Relaxed structures: ZrCo2Zn

In ZrCo2Zn, one Co atom in 16 was replaced by Al, Mn or Ni. All runs used one cell of 32 atoms, in which the atoms and the lattice relaxed.

ZrCo2Zn (Fm-3m), relaxed in r2SCAN (VASP):
{"group": "Fm-3m", "cell": {"a": 5.983}, "sites": [["Co", "8c", 0.25, 0.25, 0.25], ["Zn", "4b", 0, 0, 0.5], ["Zr", "4a", 0, 0, 0]]}

ZrCo2Zn (Fm-3m), relaxed in optPBE-vdW (VASP):
{"group": "Fm-3m", "cell": {"a": 6.048}, "sites": [["Co", "8c", 0.25, 0.25, 0.25], ["Zn", "4b", 0, 0, 0.5], ["Zr", "4a", 0, 0, 0]]}

Al substituting for Co in ZrCo2Zn (Fm-3m), 1 in 16, relaxed in r2SCAN (VASP):
{"group": "F-43m", "cell": {"a": 12.027}, "sites": [["Al", "4a", 0, 0, 0], ["Co", "4b", 0, 0, 0.5], ["Co", "4c", 0.25, 0.25, 0.25], ["Co", "4d", 0.25, 0.25, 0.75], ["Co", "24f", 0, 0, 0.2476], ["Co", "24g", 0.0009, 0.25, 0.75], ["Zn", "16e", 0.1232, 0.1232, 0.3768], ["Zn", "16e", 0.126, 0.126, 0.874], ["Zr", "16e", 0.1243, 0.1243, 0.6243], ["Zr", "16e", 0.1294, 0.1294, 0.1294]]}

Al substituting for Co in ZrCo2Zn (Fm-3m), 1 in 16, relaxed in PBEsol (VASP):
{"group": "F-43m", "cell": {"a": 11.955}, "sites": [["Al", "4a", 0, 0, 0], ["Co", "4b", 0, 0, 0.5], ["Co", "4c", 0.25, 0.25, 0.25], ["Co", "4d", 0.25, 0.25, 0.75], ["Co", "24f", 0, 0, 0.2473], ["Co", "24g", 0.001, 0.25, 0.75], ["Zn", "16e", 0.1232, 0.1232, 0.3768], ["Zn", "16e", 0.1262, 0.1262, 0.8738], ["Zr", "16e", 0.1243, 0.1243, 0.6243], ["Zr", "16e", 0.1297, 0.1297, 0.1297]]}

Al substituting for Co in ZrCo2Zn (Fm-3m), 1 in 16, relaxed in optPBE-vdW (VASP):
{"group": "F-43m", "cell": {"a": 12.159}, "sites": [["Al", "4a", 0, 0, 0], ["Co", "4b", 0, 0, 0.5], ["Co", "4c", 0.25, 0.25, 0.25], ["Co", "4d", 0.25, 0.25, 0.75], ["Co", "24f", 0, 0, 0.2471], ["Co", "24g", 0.001, 0.25, 0.75], ["Zn", "16e", 0.1231, 0.1231, 0.3769], ["Zn", "16e", 0.1262, 0.1262, 0.8738], ["Zr", "16e", 0.1243, 0.1243, 0.6243], ["Zr", "16e", 0.1297, 0.1297, 0.1297]]}

Mn substituting for Co in ZrCo2Zn (Fm-3m), 1 in 16, spin-polarized, relaxed in r2SCAN (VASP) (doubtful):
{"group": "F-43m", "cell": {"a": 12.158}, "sites": [["Co", "4b", 0, 0, 0.5], ["Co", "4c", 0.25, 0.25, 0.25], ["Co", "4d", 0.25, 0.25, 0.75], ["Co", "24f", 0, 0, 0.247], ["Co", "24g", 0.001, 0.25, 0.75], ["Mn", "4a", 0, 0, 0], ["Zn", "16e", 0.1234, 0.1234, 0.3766], ["Zn", "16e", 0.1268, 0.1268, 0.8732], ["Zr", "16e", 0.1246, 0.1246, 0.6246], ["Zr", "16e", 0.1298, 0.1298, 0.1298]]}

Mn substituting for Co in ZrCo2Zn (Fm-3m), 1 in 16, spin-polarized, relaxed in PBEsol (VASP):
{"group": "F-43m", "cell": {"a": 11.909}, "sites": [["Co", "4b", 0, 0, 0.5], ["Co", "4c", 0.25, 0.25, 0.25], ["Co", "4d", 0.25, 0.25, 0.75], ["Co", "24f", 0, 0, 0.2487], ["Co", "24g", 0.0005, 0.25, 0.75], ["Mn", "4a", 0, 0, 0], ["Zn", "16e", 0.1244, 0.1244, 0.3756], ["Zn", "16e", 0.1256, 0.1256, 0.8744], ["Zr", "16e", 0.1247, 0.1247, 0.6247], ["Zr", "16e", 0.1262, 0.1262, 0.1262]]}

Mn substituting for Co in ZrCo2Zn (Fm-3m), 1 in 16, spin-polarized, relaxed in optPBE-vdW (VASP):
{"group": "F-43m", "cell": {"a": 12.116}, "sites": [["Co", "4b", 0, 0, 0.5], ["Co", "4c", 0.25, 0.25, 0.25], ["Co", "4d", 0.25, 0.25, 0.75], ["Co", "24f", 0, 0, 0.2485], ["Co", "24g", 0.0005, 0.25, 0.75], ["Mn", "4a", 0, 0, 0], ["Zn", "16e", 0.1243, 0.1243, 0.3757], ["Zn", "16e", 0.1257, 0.1257, 0.8743], ["Zr", "16e", 0.1247, 0.1247, 0.6247], ["Zr", "16e", 0.1266, 0.1266, 0.1266]]}

Ni substituting for Co in ZrCo2Zn (Fm-3m), 1 in 16, relaxed in r2SCAN (VASP):
{"group": "F-43m", "cell": {"a": 11.974}, "sites": [["Co", "4b", 0, 0, 0.5], ["Co", "4c", 0.25, 0.25, 0.25], ["Co", "4d", 0.25, 0.25, 0.75], ["Co", "24f", 0, 0, 0.2502], ["Co", "24g", 0.0001, 0.25, 0.25], ["Ni", "4a", 0, 0, 0], ["Zn", "16e", 0.1249, 0.1249, 0.3751], ["Zn", "16e", 0.1252, 0.1252, 0.8748], ["Zr", "16e", 0.1248, 0.1248, 0.6248], ["Zr", "16e", 0.1256, 0.1256, 0.1256]]}

Ni substituting for Co in ZrCo2Zn (Fm-3m), 1 in 16, relaxed in PBEsol (VASP):
{"group": "F-43m", "cell": {"a": 11.902}, "sites": [["Co", "4b", 0, 0, 0.5], ["Co", "4c", 0.25, 0.25, 0.25], ["Co", "4d", 0.25, 0.25, 0.75], ["Co", "24f", 0, 0, 0.2501], ["Co", "24g", 0.0001, 0.25, 0.25], ["Ni", "4a", 0, 0, 0], ["Zn", "16e", 0.1248, 0.1248, 0.3752], ["Zn", "16e", 0.1251, 0.1251, 0.8749], ["Zr", "16e", 0.1249, 0.1249, 0.6249], ["Zr", "16e", 0.1257, 0.1257, 0.1257]]}

Ni substituting for Co in ZrCo2Zn (Fm-3m), 1 in 16, relaxed in optPBE-vdW (VASP):
{"group": "F-43m", "cell": {"a": 12.106}, "sites": [["Co", "4b", 0, 0, 0.5], ["Co", "4c", 0.25, 0.25, 0.25], ["Co", "4d", 0.25, 0.25, 0.75], ["Co", "24f", 0, 0, 0.2502], ["Co", "24g", 0.0001, 0.25, 0.25], ["Ni", "4a", 0, 0, 0], ["Zn", "16e", 0.1248, 0.1248, 0.3752], ["Zn", "16e", 0.1252, 0.1252, 0.8748], ["Zr", "16e", 0.1248, 0.1248, 0.6248], ["Zr", "16e", 0.1257, 0.1257, 0.1257]]}
